Relaxed structures: NbW3S2Se6

One point defect at a time was put into NbW3S2Se6: W vacancy (site 1 of 3); O interstitial. The perfect cell has 24 atoms. Its lattice was held, and the atoms relaxed.

NbW3S2Se6 (P1), relaxed in PBE+D3(BJ):
24
Lattice="-1.172 3.2842 5.5629 1.172 3.2842 -5.5629 -11.6846 -1.6421 -5.3304" pbc="T T T"
Se -9.479 1.642 -8.765
W -8.196 1.642 -6.573
Se -10.028 0 -5.961
Se -10.028 3.284 -5.961
Se -3.726 1.642 -5.591
Se -6.755 3.285 -5.278
W -2.257 3.284 -4.321
W -8.787 0 -3.748
W -8.787 3.284 -3.748
Se -10.651 1.642 -3.202
Se -4.321 -0.001 -2.847
Se -4.321 3.284 -2.847
S -7.496 1.642 -2.53
S -7.496 4.927 -2.53
Se -0.955 3.284 -2.144
Nb -2.833 1.642 -1.558
Nb -2.833 4.927 -1.558
W -9.368 1.642 -1.01
Se -4.898 1.642 -0.028
Se -7.927 3.285 0.285
S -1.757 1.642 0.645
S -1.757 4.926 0.645
W -3.429 3.284 1.242
Se -2.127 3.284 3.419

A neutral W vacancy (site 1 of 3) in NbW3S2Se6 (P1), 24-atom cell, relaxed in PBE+D3(BJ):
23
Lattice="-1.172 3.2842 5.5629 1.172 3.2842 -5.5629 -11.6846 -1.6421 -5.3304" pbc="T T T"
Se -9.621 1.372 -8.685
W -8.18 1.534 -6.631
Se -9.938 3.284 -6.005
Se -9.864 0 -5.596
Se -3.723 1.647 -5.556
Se -6.759 3.285 -5.404
W -2.256 3.285 -4.273
W -8.707 3.285 -3.743
Se -10.794 1.915 -3.122
Se -4.337 0.005 -2.817
Se -4.342 3.278 -2.82
S -7.608 1.558 -2.73
S -7.607 5.011 -2.731
Se -0.95 3.281 -2.097
Nb -2.837 1.642 -1.521
Nb -2.845 4.927 -1.548
W -9.353 1.75 -1.069
Se -4.897 1.637 0.01
Se -7.705 3.284 0.028
S -1.761 1.643 0.683
S -1.785 4.925 0.659
W -3.436 3.283 1.287
Se -2.125 3.286 3.463

A neutral O interstitial in NbW3S2Se6 (P1), 24-atom cell, relaxed in PBE+D3(BJ):
25
Lattice="-1.172 3.2842 5.5629 1.172 3.2842 -5.5629 -11.6846 -1.6421 -5.3304" pbc="T T T"
Se -9.467 1.577 -8.812
W -8.183 1.577 -6.621
Se -10.013 -0.063 -6.006
Se -10.015 3.216 -6.006
Se -3.767 1.638 -5.586
Se -6.744 3.219 -5.326
W -2.261 3.22 -4.3
W -8.771 -0.067 -3.795
W -8.775 3.219 -3.795
Se -10.635 1.575 -3.255
Se -4.377 3.219 -2.955
Se -4.368 -0.065 -2.902
S -7.485 1.578 -2.576
S -7.483 4.859 -2.576
Se -0.882 3.219 -2.218
Nb -2.817 1.494 -1.634
Nb -2.817 4.943 -1.634
W -9.36 1.575 -1.059
O -3.026 3.219 -0.682
Se -4.94 1.515 -0.024
Se -7.915 3.217 0.23
S -1.732 1.492 0.674
S -1.733 4.946 0.674
W -3.424 3.218 1.265
Se -2.06 3.219 3.394
